Crystal record: Al2Se2ClBr (Pmm2)

The starting structure is that of InOCl (Pmmn), with half of the Cl replaced by Br and O replaced by Se and In replaced by Al in one ordered arrangement.

Method
The geometry is from PBE+D3(BJ) (VASP, 370 eV cutoff) under symmetry constraints. Single-point runs followed with G0W0@PBE (VASP). Values from the machine-learned potential PET-MAD-S 1.6+D3(BJ) follow a separate relaxation.

Computing times, on virtual CPUs of a shared server
Method | k-points | One run
PBE+D3(BJ) (VASP) | 7×5×3 | not given
r2SCAN (GPAW) | 7×5×3 | 73 s on 2 CPUs
PBE0 (PySCF) | 4×3×2 | not given
G0W0@PBE (VASP) | 3×2×2 | not given
PET-MAD-S 1.6+D3(BJ) | n/a | under 1 s on 1 CPU
One run is the wall time to compute the 6-atom cell from scratch, at fixed geometry with those k-points, plus any analysis of its bands, orbitals and charges, which differs between methods.

The G0W0@PBE k-mesh misses a band edge, which was reached by a step of 0.43 eV along the PBE+D3(BJ) bands. The formation energy's elemental references include the Br2 molecule.

Structure
{"space_group": "Pmm2 (No. 25)", "abc_angstrom": [3.53, 5.172, 7.412], "angles": [90, 90, 90], "sites": [["Al", "1a", 0, 0, 0.138], ["Al", "1d", 0.5, 0.5, 0.8702], ["Cl", "1c", 0.5, 0, 0.3545], ["Se", "1c", 0.5, 0, 0.8989], ["Se", "1b", 0, 0.5, 0.109], ["Br", "1b", 0, 0.5, 0.6294]]}

Properties
Property | PBE+D3(BJ) | G0W0@PBE | PET-MAD-S 1.6+D3(BJ)
Band gap (eV) | 1.22 | 2.45 | n/a
Formation energy (eV/atom) | −1.080 | n/a | −1.244
Volume per atom (Å³) | 22.55 | n/a | 22.52
Mean static permittivity | 14.2 | n/a | n/a
Bulk modulus (GPa) | 30 | n/a | 32

In PBE+D3(BJ) the gap is indirect; the valence edge is mainly Se p; the conduction edge is mainly Al s and Se p.

Stability
At 0 K, PBE+D3(BJ) finds no imaginary vibration at the zone centre.